Relaxed structures: Hf2Zr5C3N4

One point defect at a time was put into Hf2Zr5C3N4: N vacancy (site 4 of 4); Zr vacancy (site 2 of 5); Zr vacancy (site 3 of 5). The perfect cell has 42 atoms. Its lattice was held, and the atoms relaxed.

Hf2Zr5C3N4 (Cm), relaxed in r2SCAN:
{"group": "Cm", "cell": {"a": 5.664, "b": 3.27, "c": 18.79, "beta": 95.77}, "sites": [["C", "2a", 0.2126, 0.5, 0.1379], ["C", "2a", 0.2861, 0, 0.8584], ["C", "2a", 0.4295, 0, 0.2883], ["Hf", "2a", 0.1419, 0.5, 0.926], ["Hf", "2a", 0.3574, 0, 0.0719], ["N", "2a", 0.0707, 0.5, 0.7123], ["N", "2a", 0.1441, 0, 0.4322], ["N", "2a", 0.3574, 0.5, 0.5722], ["N", "2a", 0.4995, 0.5, 0.9986], ["Zr", "2a", 0.0009, 0.5, 0.5028], ["Zr", "2a", 0.0714, 0, 0.2142], ["Zr", "2a", 0.214, 0, 0.6422], ["Zr", "2a", 0.2857, 0.5, 0.3572], ["Zr", "2a", 0.4287, 0.5, 0.7858]]}

Hf2Zr5C3N4 (Cm), relaxed in PBEsol:
{"group": "Cm", "cell": {"a": 5.624, "b": 3.247, "c": 18.638, "beta": 95.77}, "sites": [["C", "2a", 0.2128, 0.5, 0.1385], ["C", "2a", 0.286, 0, 0.858], ["C", "2a", 0.4294, 0, 0.2882], ["Hf", "2a", 0.142, 0.5, 0.9262], ["Hf", "2a", 0.3572, 0, 0.0715], ["N", "2a", 0.0707, 0.5, 0.7124], ["N", "2a", 0.144, 0, 0.4319], ["N", "2a", 0.3574, 0.5, 0.5722], ["N", "2a", 0.4995, 0.5, 0.9987], ["Zr", "2a", 0.0009, 0.5, 0.5027], ["Zr", "2a", 0.0714, 0, 0.2143], ["Zr", "2a", 0.214, 0, 0.6421], ["Zr", "2a", 0.2859, 0.5, 0.3578], ["Zr", "2a", 0.4286, 0.5, 0.7854]]}

A neutral N vacancy (site 4 of 4) in Hf2Zr5C3N4 (Cm), 42-atom cell, relaxed in r2SCAN:
41
Lattice="4.9049 -2.8318 0 -4.9049 -2.8318 0 1.635 -0.9439 -18.6948" pbc="T T T"
N 0 -3.775 -18.676
N 3.269 -3.776 -18.676
N 1.635 -0.944 -18.676
Hf 1.635 -4.72 -17.333
Hf 0 -1.888 -17.333
Hf 3.27 -1.888 -17.284
C -1.635 -2.829 -16.048
C 1.632 -2.833 -16.048
C 4.907 -2.833 -16.049
Zr 3.27 -3.865 -14.71
Zr 0.077 -3.731 -14.71
Zr 1.557 -0.899 -14.71
N 1.635 -4.72 -13.322
N 0 -1.888 -13.322
Zr 1.574 -2.867 -11.991
Zr 4.966 -2.867 -11.991
Zr -1.635 -2.762 -11.991
N 0 -3.776 -10.682
N 3.27 -3.776 -10.682
N 1.636 -0.944 -10.682
Zr 1.635 -4.719 -9.388
Zr 0 -1.888 -9.388
Zr 3.27 -1.888 -9.42
N -1.635 -2.845 -8.083
N 1.646 -2.826 -8.083
N 4.893 -2.825 -8.083
Zr 0 -3.776 -6.671
Zr 3.27 -3.775 -6.671
Zr 1.636 -0.944 -6.672
C 1.635 -4.72 -5.39
C 0 -1.888 -5.39
C 3.27 -1.888 -5.387
Zr -1.635 -2.833 -4.003
Zr 1.636 -2.832 -4.003
Zr 4.904 -2.831 -4.004
C 0 -3.776 -2.578
C 3.27 -3.775 -2.578
C 1.635 -0.944 -2.579
Hf 1.635 -4.723 -1.343
Hf 0.002 -1.886 -1.343
Hf 3.267 -1.886 -1.343

A neutral N vacancy (site 4 of 4) in Hf2Zr5C3N4 (Cm), 42-atom cell, relaxed in PBEsol:
41
Lattice="4.8701 -2.8118 0 -4.8701 -2.8118 0 1.6234 -0.9373 -18.543" pbc="T T T"
N 0 -3.749 -18.525
N 3.246 -3.749 -18.525
N 1.624 -0.938 -18.525
Hf 1.624 -4.686 -17.199
Hf 0 -1.875 -17.199
Hf 3.247 -1.874 -17.151
C -1.624 -2.809 -15.907
C 1.621 -2.813 -15.907
C 4.872 -2.813 -15.908
Zr 3.247 -3.839 -14.588
Zr 0.078 -3.704 -14.588
Zr 1.545 -0.892 -14.588
N 1.624 -4.686 -13.216
N 0 -1.875 -13.216
Zr 1.556 -2.851 -11.886
Zr 4.938 -2.851 -11.886
Zr -1.623 -2.734 -11.886
N -0.003 -3.751 -10.604
N 3.247 -3.745 -10.604
N 1.627 -0.939 -10.604
Zr 1.624 -4.686 -9.306
Zr 0 -1.875 -9.306
Zr 3.247 -1.875 -9.341
N -1.623 -2.824 -8.009
N 1.634 -2.806 -8.009
N 4.859 -2.805 -8.01
Zr 0 -3.749 -6.629
Zr 3.247 -3.748 -6.629
Zr 1.624 -0.938 -6.629
C 1.623 -4.686 -5.343
C 0 -1.874 -5.343
C 3.247 -1.875 -5.34
Zr -1.623 -2.813 -3.973
Zr 1.624 -2.811 -3.973
Zr 4.869 -2.811 -3.973
C 0 -3.749 -2.569
C 3.247 -3.749 -2.569
C 1.623 -0.937 -2.57
Hf 1.623 -4.689 -1.326
Hf 0.002 -1.873 -1.326
Hf 3.244 -1.873 -1.326

A neutral Zr vacancy (site 2 of 5) in Hf2Zr5C3N4 (Cm), 42-atom cell, relaxed in r2SCAN:
41
Lattice="4.9049 -2.8318 0 -4.9049 -2.8318 0 1.635 -0.9439 -18.6948" pbc="T T T"
N -3.27 -3.774 -18.664
N 0.002 -3.777 -18.664
N 3.268 -3.777 -18.664
Hf 1.636 -4.72 -17.32
Hf 0 -1.886 -17.313
Hf 3.268 -1.888 -17.313
C 0 -5.662 -16.049
C -1.634 -2.832 -16.049
C 1.633 -2.833 -16.049
Zr -3.269 -3.774 -14.682
Zr 0.002 -3.777 -14.697
Zr 3.268 -3.777 -14.682
N -1.631 -4.717 -13.308
N 1.632 -4.718 -13.31
N 0 -1.892 -13.308
Zr 0.002 -5.651 -12.031
Zr -1.627 -2.836 -12.032
Zr 1.625 -2.84 -12.031
N 0 -3.776 -10.692
N 3.27 -3.776 -10.693
N 1.635 -0.944 -10.693
Zr -1.593 -4.696 -9.314
Zr 1.593 -4.696 -9.312
Zr 0 -1.936 -9.314
N 4.905 -2.931 -8.207
N -1.72 -2.782 -8.206
N 1.721 -2.783 -8.207
Zr -3.269 -3.775 -6.629
Zr 3.27 -3.777 -6.629
C 1.736 -4.778 -5.338
C 3.169 -1.946 -5.339
C 0 -1.771 -5.339
Zr 0 -5.634 -4.036
Zr -1.61 -2.847 -4.036
Zr 1.61 -2.847 -4.036
C 0 -3.776 -2.593
C 3.27 -3.775 -2.564
C 1.634 -0.944 -2.564
Hf 1.645 -4.726 -1.346
Hf 0 -1.877 -1.347
Hf 3.26 -1.893 -1.347

A neutral Zr vacancy (site 2 of 5) in Hf2Zr5C3N4 (Cm), 42-atom cell, relaxed in PBEsol:
41
Lattice="4.8701 -2.8118 0 -4.8701 -2.8118 0 1.6234 -0.9373 -18.543" pbc="T T T"
N 0.002 -3.75 -18.517
N 3.245 -3.75 -18.517
N -3.247 -3.747 -18.517
Hf 1.624 -4.687 -17.185
Hf 0 -1.874 -17.179
Hf 3.246 -1.875 -17.179
C 0.001 -5.622 -15.912
C -1.623 -2.812 -15.912
C 1.622 -2.813 -15.912
Zr 3.246 -3.75 -14.557
Zr -3.246 -3.748 -14.557
Zr 0.002 -3.75 -14.57
N -1.62 -4.684 -13.203
N 1.621 -4.685 -13.203
N 0 -1.878 -13.203
Zr 0.001 -5.613 -11.925
Zr -1.617 -2.816 -11.925
Zr 1.614 -2.818 -11.925
N 0 -3.749 -10.606
N 3.247 -3.749 -10.599
N 1.624 -0.937 -10.599
Zr -1.581 -4.662 -9.239
Zr 1.581 -4.662 -9.238
Zr 0 -1.924 -9.239
N 4.87 -2.902 -8.117
N -1.702 -2.767 -8.117
N 1.702 -2.767 -8.117
Zr -3.246 -3.748 -6.598
Zr 3.246 -3.75 -6.598
C 1.71 -4.736 -5.301
C 3.159 -1.925 -5.301
C 0 -1.774 -5.301
Zr 0 -5.598 -4.005
Zr -1.601 -2.824 -4.005
Zr 1.601 -2.825 -4.005
C 0 -3.749 -2.587
C 3.246 -3.748 -2.561
C 1.623 -0.937 -2.561
Hf 1.633 -4.692 -1.333
Hf 0 -1.864 -1.333
Hf 3.237 -1.879 -1.333

A neutral Zr vacancy (site 3 of 5) in Hf2Zr5C3N4 (Cm), 42-atom cell, relaxed in r2SCAN:
41
Lattice="4.9049 -2.8318 0 -4.9049 -2.8318 0 1.635 -0.9439 -18.6948" pbc="T T T"
N -0.003 -3.777 -18.663
N 3.27 -3.772 -18.663
N 1.637 -0.945 -18.664
Hf 1.635 -4.72 -17.305
Hf 0 -1.888 -17.305
Hf 3.27 -1.888 -17.319
C -1.635 -2.836 -16.045
C 1.638 -2.83 -16.045
C 4.902 -2.83 -16.045
Zr -0.009 -3.782 -14.681
Zr 3.27 -3.765 -14.681
Zr 1.645 -0.95 -14.681
N 1.636 -4.72 -13.28
N 0 -1.889 -13.28
N 3.27 -1.888 -13.306
Zr -1.636 -2.881 -11.985
Zr 1.677 -2.807 -11.985
Zr 4.863 -2.808 -11.985
N 3.27 -3.889 -10.766
N 0.098 -3.719 -10.766
N 1.537 -0.887 -10.765
Zr 1.634 -4.72 -9.33
Zr 0 -1.887 -9.33
N 1.506 -2.906 -8.067
N 5.033 -2.906 -8.066
N -1.635 -2.683 -8.067
Zr -0.025 -3.79 -6.704
Zr 3.27 -3.747 -6.704
Zr 1.659 -0.958 -6.704
C 1.635 -4.719 -5.401
C 0 -1.888 -5.401
C 3.27 -1.888 -5.398
Zr -1.636 -2.825 -4.017
Zr 1.629 -2.834 -4.017
Zr 4.911 -2.835 -4.016
C -0.002 -3.777 -2.582
C 3.27 -3.774 -2.582
C 1.636 -0.944 -2.584
Hf 1.635 -4.719 -1.352
Hf 0 -1.888 -1.352
Hf 3.271 -1.888 -1.354

A neutral Zr vacancy (site 3 of 5) in Hf2Zr5C3N4 (Cm), 42-atom cell, relaxed in PBEsol:
41
Lattice="4.8701 -2.8118 0 -4.8701 -2.8118 0 1.6234 -0.9373 -18.543" pbc="T T T"
N -0.002 -3.75 -18.515
N 3.247 -3.746 -18.515
N 1.625 -0.938 -18.515
Hf 1.624 -4.687 -17.171
Hf 0.001 -1.875 -17.171
Hf 3.247 -1.875 -17.182
C -1.624 -2.815 -15.907
C 1.626 -2.81 -15.907
C 4.867 -2.81 -15.906
Zr -0.008 -3.754 -14.552
Zr 3.247 -3.739 -14.552
Zr 1.632 -0.942 -14.553
N 1.624 -4.686 -13.177
N 0 -1.875 -13.177
N 3.247 -1.874 -13.206
Zr -1.624 -2.863 -11.883
Zr 1.667 -2.786 -11.883
Zr 4.826 -2.786 -11.883
N 3.247 -3.846 -10.665
N 0.084 -3.701 -10.665
N 1.539 -0.889 -10.664
Zr 1.623 -4.687 -9.266
Zr 0 -1.874 -9.266
N 1.516 -2.874 -7.994
N 4.978 -2.874 -7.993
N -1.624 -2.687 -7.994
Zr -0.026 -3.764 -6.665
Zr 3.247 -3.718 -6.665
Zr 1.649 -0.952 -6.665
C 1.623 -4.686 -5.355
C 0 -1.875 -5.355
C 3.247 -1.874 -5.35
Zr -1.624 -2.805 -3.986
Zr 1.617 -2.814 -3.986
Zr 4.876 -2.815 -3.985
C -0.002 -3.75 -2.575
C 3.247 -3.747 -2.575
C 1.624 -0.938 -2.577
Hf 1.624 -4.686 -1.333
Hf 0 -1.875 -1.333
Hf 3.247 -1.875 -1.335
